Computed properties of AgLa3Y2 (P4/mmm)

This crystal was built from MgLa3Y2 (P4/mmm) by replacing Mg by Ag.

We optimised the atoms and lattice with plane-wave PBEsol in our DFT code, keeping the symmetry. For comparison we relaxed it with the machine-learned potential SevenNet-0.

Computing times, on virtual CPUs of a shared AMD EPYC server
Method | k-points | One run
PBEsol (our DFT code) | 10×10×3 | 33 s on 1 CPU
mBEEF (VASP) | 10×10×3 | not given
SevenNet-0 | n/a | under 1 s on 1 CPU
One run is the wall time to compute the 6-atom cell from scratch, at fixed geometry with those k-points, plus any analysis of its bands, orbitals and charges, which differs between methods.

The plasma energy is the unscreened one, from the bands' slopes on the Fermi surface, which was sampled on a fine grid of its own, and not on the k-mesh. It is not the plasmon's energy, which is shifted by transitions between bands. Among metals that have been measured, Drude fits to optical data mostly come within 10% of such values for simple and noble metals. They are up to about 40% lower for transition metals and their compounds, and lower still for strongly correlated ones. The mean over directions is a root mean square, and can be far from the value in any one direction: here the values in the basal plane and along c differ by a factor of up to 2.0. The product ρλ of resistivity and mean free path follows from the Fermi surface alone, which was sampled on a fine grid of its own, and not on the k-mesh. It assumes one mean free path λ for all electrons, and gives neither ρ nor λ by itself. The smaller it is, the less resistivity a thin film's or wire's surfaces add. As a guide to real films it is rough: among metals that have been measured, fits to resistivity against thickness match it for some, and are larger for most, at times tenfold. The mean over directions is a harmonic one, and can be far from the value in any one direction: here the values in the basal plane and along c differ by a factor of up to 3.0.

data_AgLa3Y2
_symmetry_space_group_name_H-M 'P4/mmm'
_symmetry_Int_Tables_number 123
_cell_length_a 3.684
_cell_length_b 3.684
_cell_length_c 13.655
_cell_angle_alpha 90
_cell_angle_beta 90
_cell_angle_gamma 90
loop_
_atom_site_label
_atom_site_fract_x
_atom_site_fract_y
_atom_site_fract_z
Ag1 0.5 0.5 0.5
Y1 0.5 0.5 0.175
La1 0 0 0
La2 0 0 0.3601

At 0 K, PBEsol finds an imaginary vibration in a supercell of 192 atoms, which may only come from too few k-points.

Property | PBEsol | SevenNet-0
Formation energy (eV/atom) | −0.037 | −0.074
Volume per atom (Å³) | 30.89 | 33.05
Drude plasma energy (mean over directions), in eV | 3.35 | n/a
Resistivity times mean free path, ρλ (mean over directions), in 10⁻¹⁶ Ω m² | 14.1 | n/a

It has no band gap in PBEsol, and the states at the Fermi level are mainly La d and Y d. The hybrid HSE06 in our DFT code has no result, as it relaxes the parent to another structure. The hybrid HSE12s in our DFT code has no result, as it relaxes the parent to another structure.